Relaxed structures: InC6

In InC6, every In atom was replaced by Mg, Al, Ga or Sn. Each began in the structure of InC6, and the atoms and the lattice relaxed within its symmetry.

MgC6 (P6/mmm), unstable to distortion according to a learned potential, relaxed in PBE (VASP):
{"group": "P6/mmm", "cell": {"a": 4.267, "c": 7.835}, "sites": [["C", "6k", 0, 0.3333, 0.5], ["Mg", "1a", 0, 0, 0]]}

AlC6 (P6/mmm), unstable to distortion according to a learned potential, relaxed in PBE (VASP):
{"group": "P6/mmm", "cell": {"a": 4.268, "c": 6.431}, "sites": [["Al", "1a", 0, 0, 0], ["C", "6k", 0, 0.3333, 0.5]]}

GaC6 (P6/mmm), unstable to distortion according to a learned potential, relaxed in PBE (VASP):
{"group": "P6/mmm", "cell": {"a": 4.27, "c": 6.421}, "sites": [["C", "6k", 0, 0.3333, 0.5], ["Ga", "1a", 0, 0, 0]]}

MgC6 (P6/mmm), held on the lattice of InC6, relaxed in PBE (VASP):
{"group": "P6/mmm", "cell": {"a": 4.267, "c": 7.129}, "sites": [["C", "6k", 0, 0.3333, 0.5], ["Mg", "1a", 0, 0, 0]]}
